Relaxed structures: Au9HgSn2

Biaxial strain was applied to Au9HgSn2 in the (001) plane. Positive strain is tensile. Indices refer to the conventional cell of the ordered crystal (C2). On the hexagonal axes of the simpler crystal in which Sn and Au aren't told apart, (001) is of the type {0001}. The atoms and the rest of the lattice relaxed, so that the only stress is the imposed one.

Au9HgSn2 (C2), relaxed in r2SCAN:
{"group": "C2", "cell": {"a": 9.084, "b": 5.217, "c": 9.934, "beta": 106.46}, "sites": [["Au", "2a", 0, 0.4238, 0], ["Au", "4c", 0.0846, 0.7455, 0.2555], ["Au", "4c", 0.0909, 0.2545, 0.7582], ["Au", "4c", 0.1597, 0.905, 0.9927], ["Au", "4c", 0.1639, 0.4263, 0.5017], ["Hg", "2b", 0, 0.9381, 0.5], ["Sn", "4c", 0.2354, 0.2378, 0.2417]]}

Au9HgSn2 (C2), +1% biaxial strain in the (001) plane, relaxed in r2SCAN:
{"group": "C2", "cell": {"a": 9.176, "b": 5.272, "c": 9.811, "beta": 106.65}, "sites": [["Au", "2a", 0, 0.4268, 0], ["Au", "4c", 0.0884, 0.7469, 0.2553], ["Au", "4c", 0.0899, 0.2586, 0.7579], ["Au", "4c", 0.1587, 0.9035, 0.9901], ["Au", "4c", 0.1627, 0.4239, 0.5003], ["Hg", "2b", 0, 0.9362, 0.5], ["Sn", "4c", 0.2334, 0.2357, 0.2415]]}

Au9HgSn2 (C2), +1% biaxial strain in the (001) plane, relaxed in PBE:
{"group": "C2", "cell": {"a": 9.234, "b": 5.321, "c": 9.946, "beta": 106.85}, "sites": [["Au", "2a", 0, 0.4285, 0], ["Au", "4c", 0.0861, 0.746, 0.2566], ["Au", "4c", 0.0911, 0.2559, 0.7596], ["Au", "4c", 0.1582, 0.9047, 0.9926], ["Au", "4c", 0.1623, 0.4223, 0.5008], ["Hg", "2b", 0, 0.938, 0.5], ["Sn", "4c", 0.2359, 0.2378, 0.2419]]}

Au9HgSn2 (C2), +2% biaxial strain in the (001) plane, relaxed in r2SCAN:
{"group": "C2", "cell": {"a": 9.267, "b": 5.324, "c": 9.715, "beta": 107.0}, "sites": [["Au", "2a", 0, 0.4311, 0], ["Au", "4c", 0.0889, 0.263, 0.7583], ["Au", "4c", 0.0927, 0.7477, 0.2555], ["Au", "4c", 0.1579, 0.9016, 0.9872], ["Au", "4c", 0.1613, 0.422, 0.4993], ["Hg", "2b", 0, 0.9349, 0.5], ["Sn", "4c", 0.2311, 0.2327, 0.2411]]}

Au9HgSn2 (C2), +2% biaxial strain in the (001) plane, relaxed in PBE:
{"group": "C2", "cell": {"a": 9.325, "b": 5.374, "c": 9.839, "beta": 107.08}, "sites": [["Au", "2a", 0, 0.4315, 0], ["Au", "4c", 0.0892, 0.7468, 0.2568], ["Au", "4c", 0.0906, 0.2589, 0.7598], ["Au", "4c", 0.1571, 0.9034, 0.9906], ["Au", "4c", 0.1611, 0.4205, 0.5], ["Hg", "2b", 0, 0.9374, 0.5], ["Sn", "4c", 0.2344, 0.236, 0.2416]]}

Au9HgSn2 (C2), +3% biaxial strain in the (001) plane, relaxed in r2SCAN:
{"group": "C2", "cell": {"a": 9.357, "b": 5.376, "c": 9.608, "beta": 107.25}, "sites": [["Au", "2a", 0, 0.436, 0], ["Au", "4c", 0.0886, 0.2682, 0.7583], ["Au", "4c", 0.0972, 0.7492, 0.2552], ["Au", "4c", 0.1577, 0.899, 0.9832], ["Au", "4c", 0.16, 0.4203, 0.4976], ["Hg", "2b", 0, 0.9328, 0.5], ["Sn", "4c", 0.2271, 0.2289, 0.2407]]}

Au9HgSn2 (C2), +3% biaxial strain in the (001) plane, relaxed in PBE:
{"group": "C2", "cell": {"a": 9.416, "b": 5.427, "c": 9.746, "beta": 107.5}, "sites": [["Au", "2a", 0, 0.4358, 0], ["Au", "4c", 0.0903, 0.2627, 0.7605], ["Au", "4c", 0.0925, 0.7478, 0.2573], ["Au", "4c", 0.1563, 0.9017, 0.9884], ["Au", "4c", 0.1596, 0.4181, 0.4989], ["Hg", "2b", 0, 0.9366, 0.5], ["Sn", "4c", 0.2325, 0.2335, 0.2413]]}

Au9HgSn2 (C2), +3% biaxial strain in the (001) plane, other dimensions held, relaxed in r2SCAN:
{"group": "C2", "cell": {"a": 9.357, "b": 5.376, "c": 9.953, "beta": 106.93}, "sites": [["Au", "2a", 0, 0.4378, 0], ["Au", "4c", 0.088, 0.2728, 0.7607], ["Au", "4c", 0.0999, 0.7436, 0.257], ["Au", "4c", 0.1554, 0.8984, 0.9793], ["Au", "4c", 0.1598, 0.4226, 0.5003], ["Hg", "2b", 0, 0.9358, 0.5], ["Sn", "4c", 0.2243, 0.2259, 0.2388]]}

Au9HgSn2 (C2), +3% biaxial strain in the (001) plane, other dimensions held, relaxed in PBE:
{"group": "C2", "cell": {"a": 9.416, "b": 5.427, "c": 10.078, "beta": 106.96}, "sites": [["Au", "2a", 0, 0.436, 0], ["Au", "4c", 0.0917, 0.2637, 0.763], ["Au", "4c", 0.0923, 0.7438, 0.2588], ["Au", "4c", 0.1547, 0.9005, 0.9865], ["Au", "4c", 0.1599, 0.422, 0.5016], ["Hg", "2b", 0, 0.9405, 0.5], ["Sn", "4c", 0.2302, 0.2318, 0.2398]]}
